Relaxed structures: Zr4NiP

Films of Zr4NiP with (101) faces were cut to different thicknesses. Each has the bulk's composition, and bare surfaces. The in-plane lattice was held at the bulk's, and all atoms relaxed.

Zr4NiP (P4/mcc), relaxed in r2SCAN:
{"group": "P4/mcc", "cell": {"a": 6.45, "c": 5.352}, "sites": [["Ni", "2a", 0, 0, 0.25], ["P", "2c", 0.5, 0.5, 0.25], ["Zr", "8m", 0.1588, 0.3381, 0]]}

Zr4NiP (P4/mcc), relaxed in PBEsol:
{"group": "P4/mcc", "cell": {"a": 6.394, "c": 5.265}, "sites": [["Ni", "2a", 0, 0, 0.25], ["P", "2c", 0.5, 0.5, 0.25], ["Zr", "8m", 0.1595, 0.3393, 0]]}

The (101) surface of Zr4NiP (P4/mcc), 4.1 Å film, relaxed in r2SCAN:
12
Lattice="6.4502 0 0 0 8.3803 0 0 0 15.7675" pbc="T T F"
P 3.151 3.487 6.573
Zr 1.076 5.184 6.621
Zr 4.054 0.808 6.667
Ni 6.422 7.692 7.041
Zr 4.277 5.862 7.229
Zr 1.145 1.766 7.505
Zr 5.305 3.227 8.262
Zr 2.173 7.512 8.538
Ni 0.028 5.682 8.726
Zr 2.397 4.186 9.1
Zr 5.374 8.19 9.146
P 3.299 1.506 9.195

The (101) surface of Zr4NiP (P4/mcc), 4.1 Å film, relaxed in PBEsol:
12
Lattice="6.3936 0 0 0 8.2825 0 0 0 15.7675" pbc="T T F"
P 3.132 3.436 6.595
Zr 1.065 5.096 6.623
Zr 4.036 0.803 6.687
Ni 6.371 7.585 7.037
Zr 4.229 5.79 7.238
Zr 1.139 1.743 7.489
Zr 5.254 3.192 8.279
Zr 2.164 7.427 8.53
Ni 0.022 5.633 8.731
Zr 2.357 4.132 9.08
Zr 5.329 8.122 9.145
P 3.262 1.499 9.172

The (101) surface of Zr4NiP (P4/mcc), 6.1 Å film, relaxed in r2SCAN:
18
Lattice="6.4502 0 0 0 8.3803 0 0 0 17.7997" pbc="T T F"
Zr 4.174 0.947 6.588
P 3.177 3.601 6.609
Zr 1.075 5.272 6.638
Ni 6.328 7.621 6.982
Zr 4.326 5.953 7.235
Zr 1.111 1.695 7.289
Zr 5.422 3.275 8.517
Zr 2.221 7.515 8.595
P 3.266 1.65 8.9
Ni 0.022 5.84 8.9
Zr 2.221 4.166 9.205
Zr 5.422 0.026 9.283
Zr 1.111 1.605 10.511
Zr 4.326 5.728 10.565
Ni 6.328 4.06 10.818
Zr 4.174 2.354 11.212
Zr 1.075 6.409 11.162
P 3.177 8.08 11.191

The (101) surface of Zr4NiP (P4/mcc), 6.1 Å film, relaxed in PBEsol:
18
Lattice="6.3936 0 0 0 8.2825 0 0 0 17.7997" pbc="T T F"
Zr 4.121 0.883 6.616
P 3.168 3.516 6.69
Zr 1.083 5.169 6.673
Ni 6.288 7.528 7.003
Zr 1.105 1.682 7.299
Zr 4.278 5.866 7.255
Zr 5.363 3.235 8.512
Zr 2.198 7.432 8.581
P 3.227 1.631 8.9
Ni 0.003 5.772 8.9
Zr 2.198 4.112 9.219
Zr 5.363 0.027 9.288
Zr 1.105 1.58 10.501
Zr 4.278 5.679 10.545
Ni 6.288 4.016 10.797
Zr 1.083 6.376 11.127
P 3.168 8.028 11.11
Zr 4.121 2.379 11.184

The (101) surface of Zr4NiP (P4/mcc), 8.1 Å film, relaxed in r2SCAN:
24
Lattice="6.4502 0 0 0 8.3803 0 0 0 19.832" pbc="T T F"
Zr 4.128 0.964 6.59
P 3.18 3.606 6.625
Zr 1.084 5.248 6.614
Ni 6.36 7.617 6.95
Zr 1.121 1.739 7.282
Zr 4.349 5.942 7.265
Zr 5.417 3.264 8.454
Zr 2.191 7.528 8.534
P 3.232 1.684 8.93
Ni 0.018 5.78 8.852
Zr 2.204 4.196 9.245
Zr 5.416 8.372 9.219
Zr 1.034 1.615 10.613
Zr 4.246 5.792 10.587
P 3.219 8.304 10.902
Ni 6.432 4.208 10.98
Zr 4.259 2.459 11.298
Zr 1.033 6.723 11.378
Zr 2.101 4.046 12.567
Zr 5.329 8.249 12.55
Ni 0.09 2.371 12.882
Zr 2.322 0.643 13.242
Zr 5.366 4.74 13.218
P 3.27 6.382 13.207

The (101) surface of Zr4NiP (P4/mcc), 8.1 Å film, relaxed in PBEsol:
24
Lattice="6.3936 0 0 0 8.2825 0 0 0 19.832" pbc="T T F"
Zr 4.1 0.898 6.634
P 3.174 3.506 6.715
Zr 1.089 5.131 6.654
Ni 6.314 7.501 6.972
Zr 1.116 1.695 7.303
Zr 4.304 5.845 7.3
Zr 5.371 3.218 8.469
Zr 2.174 7.435 8.541
Ni 0.019 5.71 8.874
P 3.203 1.652 8.952
Zr 5.371 8.278 9.234
Zr 2.188 4.14 9.259
Zr 1.022 1.593 10.598
Zr 4.205 5.731 10.573
P 3.19 8.219 10.88
Ni 6.375 4.161 10.958
Zr 4.219 2.436 11.291
Zr 1.022 6.653 11.363
Zr 2.09 4.026 12.532
Zr 5.278 8.176 12.529
Ni 0.08 2.37 12.86
P 3.219 6.366 13.117
Zr 2.294 0.691 13.198
Zr 5.304 4.74 13.178
